Relaxed structures: Sb4SSe3Te2

One point defect at a time was put into Sb4SSe3Te2: Se vacancy (site 2 of 3); Se vacancy (site 3 of 3); Te vacancy (3-fold site). The perfect cell has 30 atoms. Its lattice was held, and the atoms relaxed.

Sb4SSe3Te2 (Cm), relaxed in HSE06+D3 (VASP):
{"group": "Cm", "cell": {"a": 7.044, "b": 4.067, "c": 19.837, "beta": 96.8}, "sites": [["S", "2a", 0.1098, 0.5, 0.8304], ["Sb", "2a", 0.1965, 0, 0.5879], ["Sb", "2a", 0.2012, 0.5, 0.1055], ["Sb", "2a", 0.2983, 0, 0.8962], ["Sb", "2a", 0.3013, 0.5, 0.4017], ["Se", "2a", 0.1091, 0, 0.3258], ["Se", "2a", 0.3931, 0, 0.1813], ["Se", "2a", 0.4985, 0, 0.4941], ["Te", "2a", 0.3929, 0.5, 0.6774], ["Te", "2a", 0.4995, 0.5, 0.9998]]}

Sb4SSe3Te2 (Cm), relaxed in rev-vdW-DF2 (VASP):
{"group": "Cm", "cell": {"a": 7.141, "b": 4.123, "c": 19.362, "beta": 97.06}, "sites": [["S", "2a", 0.3928, 0, 0.1767], ["Sb", "2a", 0.2003, 0, 0.6014], ["Sb", "2a", 0.2026, 0.5, 0.107], ["Sb", "2a", 0.2967, 0, 0.8906], ["Sb", "2a", 0.303, 0.5, 0.4093], ["Se", "2a", 0.0022, 0.5, 0.5065], ["Se", "2a", 0.1032, 0.5, 0.8109], ["Se", "2a", 0.3939, 0.5, 0.6813], ["Te", "2a", 0.0002, 0, 0.0003], ["Te", "2a", 0.1051, 0, 0.316]]}

A neutral Se vacancy (site 2 of 3) in Sb4SSe3Te2 (Cm), 30-atom cell, relaxed in HSE06+D3 (VASP):
29
Lattice="-6.1 3.5218 0 6.1 3.5218 0 -2.0333 -1.1739 -19.6976" pbc="T T T"
Te -8.106 2.362 -19.666
Te 0.026 2.365 -19.666
Sb -0.092 0.081 -17.677
Sb 2.057 3.402 -17.677
Sb -1.904 3.596 -17.663
S -1.86 1.122 -16.344
S 2.075 1.35 -16.344
S -0.121 4.626 -16.332
Te -4.051 2.357 -13.293
Te 0.052 2.355 -13.301
Te 4.099 2.389 -13.301
Sb -0.011 0.092 -11.605
Sb 2.108 3.467 -11.605
Sb -2.145 3.458 -11.375
Se -2.013 1.246 -9.732
Se -3.994 4.678 -9.732
Se 0.021 4.708 -9.483
Sb -0.258 2.585 -7.76
Sb -1.956 5.528 -7.76
Sb -4.207 2.267 -7.738
Se -6.172 3.421 -6.395
Se 1.91 3.51 -6.395
Se -2.014 1.316 -3.746
Se -3.934 4.642 -3.746
Se -0.082 4.648 -3.725
Sb -3.945 2.418 -2.245
Sb -0.091 2.421 -2.227
Sb -2.015 5.754 -2.227
Te -2.011 3.535 -0.276

A neutral Se vacancy (site 2 of 3) in Sb4SSe3Te2 (Cm), 30-atom cell, relaxed in rev-vdW-DF2 (VASP):
29
Lattice="-6.1845 3.5706 0 6.1845 3.5706 0 -2.0615 -1.1902 -19.2152" pbc="T T T"
Te -8.241 2.383 -19.204
Te 0.004 2.384 -19.204
Sb -0.046 0.031 -17.177
Sb 2.065 3.515 -17.177
Sb -2.009 3.601 -17.17
S -2 1.158 -15.819
S 2.064 1.26 -15.819
S -0.051 4.732 -15.825
Te -4.106 2.39 -13.113
Te -0.024 2.393 -13.089
Te -2.063 5.924 -13.089
Sb -0.005 0.001 -11.361
Sb 2.06 3.566 -11.361
Sb -2.069 3.566 -11.188
Se -2.058 1.157 -9.43
Se 2.034 1.21 -9.43
Se 0.018 4.771 -9.42
Sb -4.038 2.429 -7.601
Sb -0.114 2.44 -7.597
Sb -2.067 5.822 -7.597
Se -6.189 3.563 -6.195
Se 2.053 3.57 -6.195
Se -2.054 1.263 -3.689
Se -4.056 4.731 -3.689
Se -0.052 4.731 -3.69
Sb -4.075 2.408 -2.162
Sb -0.04 2.41 -2.159
Sb -2.056 5.902 -2.159
Te -2.057 3.573 -0.102

A neutral Se vacancy (site 2 of 3) in Sb4SSe3Te2 (Cm), 30-atom cell, relaxed in r2SCAN+D3(BJ) (VASP):
29
Lattice="-6.1321 3.5404 0 6.1321 3.5404 0 -2.044 -1.1801 -19.5138" pbc="T T T"
Te -2.022 -1.168 -19.494
Te 0.021 2.373 -19.494
Sb -0.079 0.064 -17.49
Sb 2.06 3.44 -17.49
Sb -1.937 3.602 -17.48
S -1.888 1.129 -16.15
S 2.077 1.341 -16.15
S -0.115 4.654 -16.144
Te -4.069 2.372 -13.21
Te 0.024 2.371 -13.196
Te 4.109 2.376 -13.196
Sb -0.009 0.061 -11.488
Sb 2.093 3.502 -11.488
Sb -2.118 3.498 -11.291
Se -2.032 1.215 -9.608
Se -4.052 4.714 -9.608
Se 0.017 4.73 -9.435
Sb -4.167 2.315 -7.711
Sb -0.207 2.517 -7.682
Sb -2.012 5.643 -7.682
Se -6.179 3.487 -6.329
Se 1.975 3.526 -6.329
Se -2.029 1.305 -3.739
Se -3.972 4.671 -3.739
Se -0.074 4.678 -3.725
Sb -3.991 2.416 -2.221
Sb -0.075 2.419 -2.218
Sb -2.031 5.807 -2.218
Te -2.024 3.552 -0.238

A neutral Se vacancy (site 3 of 3) in Sb4SSe3Te2 (Cm), 30-atom cell, relaxed in HSE06+D3 (VASP):
29
Lattice="-6.1 3.5218 0 6.1 3.5218 0 -2.0333 -1.1739 -19.6976" pbc="T T T"
Te 0.04 2.371 -19.569
Sb 0.028 0.16 -17.624
Sb -1.881 3.466 -17.624
Sb 1.948 3.472 -17.594
S -1.85 1.28 -16.299
S 1.928 1.279 -16.285
S 0.038 4.552 -16.285
Te -4.067 2.362 -13.342
Te 0.014 2.356 -13.332
Te -2.021 5.863 -13.342
Sb 2.142 3.585 -11.747
Sb -0.438 0.24 -11.522
Sb -2.044 3.023 -11.522
Se -4.084 4.675 -9.624
Se -0.027 4.692 -9.624
Sb -4.162 2.356 -7.994
Sb -2.074 5.783 -7.994
Sb 0.025 2.362 -7.936
Se -5.923 3.408 -6.442
Se 1.824 3.401 -6.419
Se -2.043 3.732 -6.442
Se -1.936 1.23 -3.631
Se -4.031 4.647 -3.603
Se -0.025 4.751 -3.603
Sb -0.06 2.313 -2.128
Sb -4.051 2.473 -2.11
Sb -1.917 5.821 -2.11
Te 0.04 0.025 -0.073
Te -1.992 3.544 -0.073

A neutral Se vacancy (site 3 of 3) in Sb4SSe3Te2 (Cm), 30-atom cell, relaxed in rev-vdW-DF2 (VASP):
29
Lattice="-6.1845 3.5706 0 6.1845 3.5706 0 -2.0615 -1.1902 -19.2152" pbc="T T T"
Te -4.127 2.386 -19.18
Te 0.006 2.384 -19.181
Te -2.059 5.945 -19.18
Sb -0.014 0.008 -17.118
Sb -2.062 3.554 -17.118
Sb 2.072 3.577 -17.136
S -4.126 4.757 -15.789
S -0.005 4.76 -15.789
S -2.055 1.194 -15.728
Te -4.154 2.398 -13.124
Te 0.036 2.401 -13.11
Te -2.061 5.915 -13.124
Sb -0.208 0.116 -11.344
Sb -2.065 3.332 -11.344
Sb 2.271 3.691 -11.342
Se 2.06 1.189 -9.478
Se -0.002 4.761 -9.478
Sb -4.155 2.396 -7.771
Sb 0.029 2.397 -7.766
Sb -2.064 5.916 -7.771
Se -6.049 3.491 -6.212
Se 1.922 3.49 -6.212
Se -2.063 3.727 -6.212
Se -2.054 1.195 -3.647
Se 2.059 1.198 -3.589
Se 0.005 4.755 -3.589
Sb -4.122 2.38 -2.089
Sb 0.002 2.381 -2.056
Sb 4.124 2.381 -2.089

A neutral Se vacancy (site 3 of 3) in Sb4SSe3Te2 (Cm), 30-atom cell, relaxed in r2SCAN+D3(BJ) (VASP):
29
Lattice="-6.1321 3.5404 0 6.1321 3.5404 0 -2.044 -1.1801 -19.5138" pbc="T T T"
Te -4.087 2.367 -19.494
Te 0.002 2.362 -19.489
Te -2.038 5.898 -19.494
Sb -0.007 0.01 -17.452
Sb -2.039 3.53 -17.452
Sb 2.054 3.546 -17.446
S -2.038 1.183 -16.125
S 2.042 1.187 -16.133
S 0.004 4.715 -16.133
Te -4.12 2.379 -13.261
Te 0.03 2.378 -13.258
Te -2.044 5.864 -13.261
Sb -0.315 0.179 -11.509
Sb -2.047 3.178 -11.509
Sb 2.338 3.71 -11.524
Se 2.041 1.178 -9.556
Se -0.003 4.719 -9.556
Sb -4.137 2.384 -7.901
Sb 0.045 2.386 -7.895
Sb -2.048 5.846 -7.901
Se -5.936 3.424 -6.352
Se -2.047 3.768 -6.352
Se 1.846 3.426 -6.35
Se -2.038 1.184 -3.606
Se 2.045 1.183 -3.562
Se 0.003 4.72 -3.562
Sb -4.088 2.366 -2.079
Sb 0.005 2.363 -2.055
Sb -2.039 5.898 -2.079

A neutral Te vacancy (3-fold site) in Sb4SSe3Te2 (Cm), 30-atom cell, relaxed in HSE06+D3 (VASP):
29
Lattice="-6.1 3.5218 0 6.1 3.5218 0 -2.0333 -1.1739 -19.6976" pbc="T T T"
Te 4.08 2.355 -19.483
Sb -0.129 -0.075 -17.522
Sb 2.185 3.447 -17.513
Sb -2.022 3.691 -17.513
S -2.021 0.981 -16.188
S 2.225 1.285 -16.179
S -0.161 4.803 -16.188
Te -4.123 2.326 -13.338
Te -0.047 2.31 -13.338
Sb -0.326 -0.188 -11.785
Sb 2.082 3.527 -11.637
Sb -2.005 3.561 -11.637
Se -2.043 1.286 -9.896
Se 0.092 4.631 -9.896
Se 2.03 1.172 -9.698
Sb 0.061 2.315 -7.951
Sb 3.975 2.295 -8.038
Sb -4.064 2.417 -7.951
Se 0.065 0.037 -6.464
Se 2.065 3.493 -6.491
Se -2.043 3.563 -6.491
Se -2.088 1.229 -3.567
Se 2.119 1.223 -3.562
Se 0.02 4.621 -3.567
Sb -3.949 2.299 -2.066
Sb 3.978 2.296 -2.051
Sb 0.017 2.474 -2.066
Te -2.018 3.53 -0.029
Te 2.048 3.531 -0.029

A neutral Te vacancy (3-fold site) in Sb4SSe3Te2 (Cm), 30-atom cell, relaxed in rev-vdW-DF2 (VASP):
29
Lattice="-6.1845 3.5706 0 6.1845 3.5706 0 -2.0615 -1.1902 -19.2152" pbc="T T T"
Te -4.129 2.378 -19.208
Te -0.005 2.377 -19.208
Te 4.118 2.378 -19.104
Sb -0.066 -0.038 -17.082
Sb 2.119 3.532 -17.082
Sb -2.066 3.64 -17.082
S -2.069 1.069 -15.741
S 2.157 1.246 -15.738
S -0.108 4.815 -15.741
Te -4.118 2.385 -13.091
Te 0.006 2.382 -13.091
Sb -0.157 -0.09 -11.432
Sb 2.229 3.48 -11.429
Sb -2.056 3.761 -11.429
Se 1.994 1.151 -9.554
Se -2.061 1.277 -9.555
Se 0.075 4.718 -9.555
Sb 4.129 2.384 -7.782
Sb -4.117 2.384 -7.695
Sb 0.006 2.384 -7.695
Se -0.013 -0.007 -6.171
Se -2.06 3.593 -6.194
Se 2.082 3.561 -6.194
Se -2.086 1.203 -3.612
Se 2.079 1.2 -3.607
Se -0.002 4.733 -3.612
Sb -4.078 2.351 -2.068
Sb -0.003 2.434 -2.068
Sb 4.074 2.352 -2.077

A neutral Te vacancy (3-fold site) in Sb4SSe3Te2 (Cm), 30-atom cell, relaxed in r2SCAN+D3(BJ) (VASP):
29
Lattice="-6.1321 3.5404 0 6.1321 3.5404 0 -2.044 -1.1801 -19.5138" pbc="T T T"
Te 4.097 2.365 -19.322
Sb -0.106 -0.061 -17.343
Sb 2.162 3.478 -17.337
Sb -2.039 3.674 -17.337
S -2.04 1 -16.007
S 2.214 1.278 -15.996
S -0.154 4.814 -16.007
Te -4.132 2.345 -13.249
Te -0.035 2.33 -13.249
Sb -0.307 -0.177 -11.694
Sb 2.131 3.503 -11.564
Sb -2.033 3.635 -11.564
Se -2.048 1.259 -9.774
Se 0.067 4.678 -9.774
Se 2.047 1.182 -9.643
Sb 4.042 2.333 -7.968
Sb 0.045 2.344 -7.864
Sb -4.08 2.408 -7.864
Se 0.055 0.031 -6.366
Se 2.065 3.533 -6.398
Se -2.04 3.562 -6.398
Se -2.09 1.22 -3.572
Se 2.116 1.222 -3.563
Se 0.012 4.66 -3.572
Sb -3.993 2.319 -2.054
Sb 4.015 2.318 -2.051
Sb 0.012 2.463 -2.054
Te -2.036 3.544 -0.006
Te 2.051 3.546 -0.006
